Monoclinic Rb2Fe3HfF12 from first principles

The starting structure is that of Cs2Cu3ZrF12 (R-3m), with Cu replaced by Fe, Zr replaced by Hf, and Cs replaced by Rb.

Method
VASP relaxed the atoms and the lattice in PBE+U, with PBE PAW potentials (F, Fe_pv, Rb_sv, Hf_pv), a 520 eV cutoff, Gaussian smearing of 0.05 eV, U = 5.3 eV on Fe d and 4×4×4 k-points along the computed cell's own vectors. r2SCAN was run once at that geometry, with no U, from the same starting spins. The spins are collinear and spin–orbit coupling is left out, so no moment has an orbital part. An atom's moment is the part within a sphere round it, so the atoms' moments needn't add up to the cell's. In a test, such moments on V to Ni lay typically 0.2 to 0.4 μB from measured ordered moments. In a test, a search of spin orders like the one below ended with antiparallel spins for three in four known antiferromagnets, and with parallel ones for seven in eight ferromagnets.

Computing times, on virtual CPUs of a shared Intel Xeon server
Method | k-points | Work | Runs | Total CPU time
PBE+U (VASP) | 4×4×4 | 1 cell of 18 atoms, relaxed | 6 | 9.2 h
r2SCAN (VASP) | 4×4×4 | 1 cell of 18 atoms, fixed geometry | 1 | 3.9 h
A total includes any relaxation, mostly from another method's geometry, and further runs for band edges, spin states, other properties or references, whose cells and meshes can differ.

The relaxed crystal lies within 0.1 Å of the higher symmetry R-3m. In a test of crystals so near a higher symmetry, about one in twenty had stopped over 1 meV per atom short of its minimum. The PBE+U formation energy is against the pure elements, each relaxed by the same method but with no U on Fe. It includes the fitted corrections of Wang et al. (2021) that the Materials Project uses: −0.462 eV for each F and −2.256 eV for each Fe. In a test on known compounds, such values lay typically 0.05 eV per atom from measured enthalpies, and over 0.18 in one case of ten. It doesn't show whether the crystal is stable against other compounds.

Results
Net spin moment of the 18-atom cell: PBE+U gives 4.00 μB, r2SCAN gives 4.00 μB
Formation energy: PBE+U gives −3.151 eV/atom
Volume: PBE+U gives 17.88 Å³ per atom

In PBE+U the state given has antiparallel spins that don't cancel, and a gap at the computed k-points. Its spins started with sizes of 5 μB on Fe. The crystal was first relaxed from a start with parallel spins, and one other pattern of signs was then tried at that geometry. That lay 6 meV per atom of Fe below the first state, so it was relaxed in its turn and is the one given. The first had parallel spins, with a net moment of 12.00 μB for this cell. So small a difference leaves the true order open. The relaxation kept the symmetry of the atoms and their starting spins. Any distortions of under 0.02 Å were then averaged out. The crystal started in the space group R-3m and ended in C2/m. That change may belong to this one state at 0 K, and need not be seen in a sample.

Structure
The crystal is monoclinic (C2/m). Its 18-atom cell in extended XYZ format, in Å:
18
Lattice="3.7595 2.1643 6.5937 -3.7595 2.1643 6.5937 0 -4.3279 6.5935" pbc="T T T"
F 0 -1.654 11.025
F 1.432 0.828 11.024
F -1.432 0.828 11.024
F 1.432 -0.828 8.757
F 0 1.655 8.756
F -1.432 -0.828 8.757
F 1.535 0.883 6.151
F 0 -1.783 6.148
F -1.535 0.883 6.151
F 1.535 -0.883 13.63
F -1.535 -0.883 13.63
F 0 1.784 13.633
Fe -1.88 -1.082 6.594
Fe 1.88 -1.082 6.594
Fe 0 2.164 6.594
Rb 0 -0.004 17.893
Rb 0 0.005 1.888
Hf 0 0 9.89

Spin moments in μB, in the same order of atoms:
PBE+U: −0.01 0.01 0.01 0.01 −0.01 0.01 0.00 0.04 0.00 0.00 0.00 0.04 3.78 3.78 −3.78 0.00 0.00 0.00
r2SCAN: −0.02 0.02 0.02 0.02 −0.02 0.02 0.00 0.07 0.00 0.00 0.00 0.07 3.70 3.70 −3.69 0.00 0.00 0.01